V2Sb (I4/mmm)

This crystal was modelled from V2Sn (I4/mmm) by replacing Sn by Sb.

r2SCAN: meta-GGA DFT (VASP), gave the structure
HSE06: hybrid DFT (VASP), at the r2SCAN geometry
PBEsol: plane-wave DFT (VASP), relaxed for itself
RPA@r2SCAN: random-phase approximation (VASP), at the r2SCAN geometry

Computing times, on virtual CPUs of a shared Intel Xeon server
Method | k-points | One run
r2SCAN (VASP) | 12×12×12 | not given
r2SCAN (GPAW) | 12×12×12 | 4.1 min on 6 CPUs
PBEsol (VASP) | 12×12×12 | not given
r2SCAN-L (VASP) | 12×12×12 | not given
rSCAN (VASP) | 12×12×12 | not given
HSE06 (VASP) | 10×10×10 | not given
RPA@r2SCAN (VASP) | n/a | not given
One run is the wall time to compute the 3-atom cell from scratch, at fixed geometry with those k-points, plus any analysis of its bands, orbitals and charges, which differs between methods. HSE06 (VASP) takes its exact exchange from every second k-point along each axis. The RPA's time for a cell covers about twenty starts of its program, on the primitive cell and several k-meshes, which count as one run.

The RPA's numerical error is about 5 meV per atom in a crystal with a clear gap and 15 in one without, or at times three times that, so it doesn't resolve smaller differences. The Fermi velocity is from interpolated bands, which at times puts it 10 to 20% too low. HSE06 tends to make a metal's bands too wide and its moments too large, so a GGA is often nearer to measurement. The density of states is a broadened average over interpolated bands, and can be 20% or more from the value at the Fermi level itself.

The crystal is tetragonal (I4/mmm). Its primitive cell in POSCAR format:
V2Sb
1.0
0 -3.3189 0
-3.3189 0 0
1.6595 -1.6595 -4.268
V Sb
2 1
Direct
0.3211 0.6789 0.3578
0.6789 0.3211 0.6422
0 0 0

Property | Method and value
Formation energy (eV/atom) | r2SCAN gives −0.068, PBEsol gives −0.092, RPA@r2SCAN gives −0.142
Volume per atom (Å³) | r2SCAN gives 15.67, PBEsol gives 15.33
Density of states at E_F (states/eV per atom) | r2SCAN gives 0.94, HSE06 gives 0.65, PBEsol gives 0.94
Mean Fermi velocity (10⁵ m/s) | r2SCAN gives 3.4, HSE06 gives 5.2, PBEsol gives 3.1

It has no band gap in r2SCAN, and the states at the Fermi level are mainly V d. It has none in HSE06 either.

At 0 K, PBEsol finds no imaginary vibration at the zone centre.